Relaxed structures: CsHF

In CsHF, one F atom in 8 was replaced by O, Cl or Br. All runs used one cell of 24 atoms, in which the atoms and the lattice relaxed.

CsHF (C2/m), relaxed in r2SCAN:
{"group": "C2/m", "cell": {"a": 5.888, "b": 5.887, "c": 8.627, "beta": 109.1}, "sites": [["Cs", "4i", 0.1578, 0, 0.3077], ["F", "4i", 0.1725, 0.5, 0.3382], ["H", "4i", 0.0242, 0.5, 0.0462]]}

CsHF (C2/m), relaxed in HSE06:
{"group": "C2/m", "cell": {"a": 5.936, "b": 5.936, "c": 8.922, "beta": 108.39}, "sites": [["Cs", "4i", 0.1625, 0, 0.3156], ["F", "4i", 0.1741, 0.5, 0.3398], ["H", "4i", 0.0236, 0.5, 0.0444]]}

O substituting for F in CsHF (C2/m), 1 in 8, spin-polarized, relaxed in PBEsol:
24
Lattice="5.8078 5.7863 -0.0933 -5.7822 5.7665 -0.101 3.0138 -0.1336 9.5755" pbc="T T T"
H -2.681 5.688 0.599
H -2.752 5.677 1.368
Cs 5.748 5.67 2.708
Cs 2.925 8.517 3.118
Cs 2.921 2.837 3.193
Cs 0.095 5.677 3.18
F -2.934 5.673 3.428
F 0.03 8.657 3.524
F 0.021 2.703 3.595
F 3.057 5.685 3.753
F 2.883 8.621 6.018
F 2.876 2.828 6.088
F -0.008 5.71 6.106
Cs -2.832 5.721 6.246
Cs -0.007 8.566 6.33
Cs -0.006 2.86 6.397
Cs 2.814 5.719 6.49
O 5.818 5.777 8.01
H 3.002 2.953 8.212
H 3.188 8.433 8.161
H 6.503 5.361 8.605
H 5.216 6.15 8.708
H 3.45 8.18 8.841
H 3.112 3.065 8.966

O substituting for F in CsHF (C2/m), 1 in 8, spin-polarized, relaxed in r2SCAN:
24
Lattice="5.8545 5.8403 -0.118 -5.8317 5.8241 -0.0841 3.0044 -0.1378 9.825" pbc="T T T"
H -2.719 5.74 0.595
H -2.784 5.727 1.342
Cs 5.787 5.718 2.805
Cs 2.932 8.596 3.216
Cs 2.928 2.856 3.298
Cs 0.073 5.725 3.322
F -2.971 5.725 3.552
F 0.013 8.732 3.642
F 0.009 2.726 3.724
F 3.069 5.734 3.879
F 2.884 2.856 6.228
F 2.888 8.7 6.15
F -0.03 5.762 6.282
Cs -2.891 5.776 6.405
Cs -0.028 8.651 6.48
Cs -0.026 2.886 6.558
Cs 2.83 5.772 6.646
O 5.864 5.817 8.172
H 3.154 8.533 8.391
H 2.986 2.973 8.464
H 6.529 5.39 8.763
H 5.3 6.229 8.864
H 3.386 8.305 9.067
H 3.089 3.077 9.199

O substituting for F in CsHF (C2/m), 1 in 8, spin-polarized, relaxed in HSE06:
24
Lattice="5.9115 5.8911 -0.1858 -5.884 5.872 -0.0435 2.943 -0.155 10.1354" pbc="T T T"
H -2.755 5.778 0.722
H -2.842 5.758 1.468
Cs 5.753 5.751 2.87
Cs 0 5.755 3.44
Cs 2.886 8.657 3.369
Cs 2.88 2.86 3.462
F -3.071 5.755 3.742
F -0.056 8.79 3.783
F -0.065 2.735 3.885
F 3.024 5.767 3.991
F 2.885 8.771 6.332
F 2.875 2.867 6.42
F -0.065 5.806 6.421
Cs -2.929 5.817 6.61
Cs -0.059 8.703 6.632
Cs -0.058 2.917 6.725
Cs 2.805 5.811 6.771
O 5.89 5.893 8.335
H 3.147 8.568 8.645
H 2.945 3.007 8.724
H 6.539 5.431 8.903
H 5.348 6.313 9.028
H 3.373 8.326 9.32
H 3.019 3.114 9.463

Cl substituting for F in CsHF (C2/m), 1 in 8, relaxed in PBEsol:
24
Lattice="5.8144 5.8216 0.7725 -5.8144 5.8216 -0.7725 4.2884 0 9.3286" pbc="T T T"
H -1.99 5.822 0.002
H -2.002 5.822 0.777
H 3.816 5.822 0.823
H 4.012 5.822 1.569
Cs 0.923 5.822 2.645
F -2.153 5.822 2.735
F 0.838 2.816 3.106
F 0.838 8.827 3.106
Cs 3.775 2.931 3.236
Cs 3.775 8.712 3.236
Cs 6.722 5.822 3.265
F 3.889 5.822 3.676
Cs -2.376 5.822 5.578
F 0.479 5.822 5.671
Cs 0.459 2.972 5.914
Cs 0.459 8.671 5.914
F 3.381 2.908 6.046
F 3.381 8.735 6.046
Cs 3.259 5.822 6.402
H 3.431 2.756 8.079
H 3.431 8.887 8.079
Cl 6.036 5.822 8.361
H 3.54 2.673 8.839
H 3.54 8.97 8.839

Cl substituting for F in CsHF (C2/m), 1 in 8, relaxed in HSE06:
24
Lattice="5.9181 5.9326 0.7725 -5.9181 5.9326 -0.7725 4.3205 0 9.6627" pbc="T T T"
H -2.176 5.933 -0.067
H -2.119 5.933 0.682
H 3.892 5.933 0.802
H 4.102 5.933 1.523
F -2.195 5.933 2.836
Cs 0.916 5.933 2.783
F 0.83 2.874 3.252
F 0.83 8.992 3.252
Cs 3.816 2.982 3.402
Cs 6.812 5.933 3.449
Cs 3.816 8.883 3.402
F 3.923 5.933 3.781
Cs -2.427 5.933 5.743
F 0.474 5.933 5.866
Cs 0.451 3.042 6.119
Cs 0.451 8.823 6.119
F 3.424 2.957 6.252
F 3.424 8.908 6.252
Cs 3.311 5.933 6.568
H 3.467 2.855 8.48
Cl 6.137 5.933 8.544
H 3.467 9.01 8.48
H 3.609 2.816 9.216
H 3.609 9.049 9.216
